Relaxed structures: Hf2N2O

Films of Hf2N2O with (100) faces were cut to different thicknesses. Each has the bulk's composition, and bare surfaces. Indices refer to the conventional cell of the ordered crystal (C2/m). The in-plane lattice was held at the bulk's, and all atoms relaxed.

Hf2N2O (C2/m), relaxed in PBEsol:
{"group": "C2/m", "cell": {"a": 13.55, "b": 3.24, "c": 8.126, "beta": 100.34}, "sites": [["Hf", "4i", 0.031, 0, 0.8082], ["Hf", "4i", 0.1299, 0.5, 0.4741], ["Hf", "4i", 0.1947, 0.5, 0.1314], ["N", "4i", 0.0356, 0.5, 0.6561], ["N", "4i", 0.1267, 0, 0.2849], ["N", "4i", 0.1719, 0, 0.9637], ["O", "2b", 0, 0.5, 0], ["O", "4i", 0.2108, 0, 0.6173]]}

The (100) surface of Hf2N2O (C2/m), 4.4 Å film, relaxed in PBEsol:
10
Lattice="3.2398 0 0 0 8.1258 0 0 0 16.2867" pbc="T T F"
N 0 2.112 6.374
Hf 1.62 3.287 6.775
N 0 7.353 7.065
Hf 1.62 0.4 7.355
O 0 4.531 7.683
O 1.62 2.377 8.603
Hf 0 6.508 8.932
N 1.62 7.681 9.221
Hf 0 3.621 9.512
N 1.62 4.796 9.912

The (100) surface of Hf2N2O (C2/m), 11.1 Å film, relaxed in PBEsol:
25
Lattice="3.2398 0 0 0 8.1258 0 0 0 22.9521" pbc="T T F"
N 0 1.782 6.608
N 0 6.991 6.832
Hf 1.62 0.068 7.003
Hf 1.62 3.057 7.087
O 0 4.331 7.702
Hf 0 6.225 8.751
O 1.62 2.425 8.936
N 1.62 7.593 8.976
Hf 0 3.447 9.919
N 1.62 4.961 9.867
Hf 1.62 0.351 10.936
N 0 1.615 10.989
O 0 6.908 11.476
N 0 4.076 11.963
Hf 1.62 5.34 12.016
Hf 0 2.244 13.033
N 1.62 0.73 13.086
O 1.62 3.266 14.016
N 1.62 6.224 13.976
Hf 0 7.592 14.201
O 0 1.36 15.25
Hf 1.62 2.634 15.865
Hf 1.62 5.622 15.949
N 0 6.825 16.12
N 0 3.909 16.344

The (100) surface of Hf2N2O (C2/m), 17.8 Å film, relaxed in PBEsol:
40
Lattice="3.2398 0 0 0 8.1258 0 0 0 29.6176" pbc="T T F"
N 0 1.737 6.641
N 0 6.947 6.832
Hf 1.62 0.028 6.996
Hf 1.62 3.013 7.133
O 0 4.286 7.709
Hf 0 6.211 8.751
O 1.62 2.368 8.992
N 1.62 7.586 8.977
N 1.62 4.928 9.82
Hf 0 3.418 9.95
Hf 1.62 0.433 10.931
N 0 1.666 11.078
O 0 6.956 11.43
Hf 1.62 5.362 11.904
N 0 4.088 12.019
N 1.62 0.777 13.11
Hf 0 2.291 13.213
N 1.62 6.218 13.781
Hf 0 7.522 14.072
O 1.62 3.272 14.324
O 0 1.201 15.294
Hf 1.62 5.077 15.546
N 0 6.381 15.837
Hf 1.62 2.182 16.405
N 0 3.696 16.508
N 1.62 0.385 17.599
Hf 0 7.237 17.714
O 1.62 5.643 18.187
N 1.62 2.807 18.539
Hf 0 4.041 18.687
Hf 1.62 1.056 19.667
N 0 7.671 19.797
O 0 2.105 20.626
N 0 5.013 20.64
Hf 1.62 6.387 20.867
O 1.62 0.188 21.908
Hf 0 1.46 22.484
Hf 0 4.445 22.621
N 1.62 5.652 22.786
N 1.62 2.736 22.977
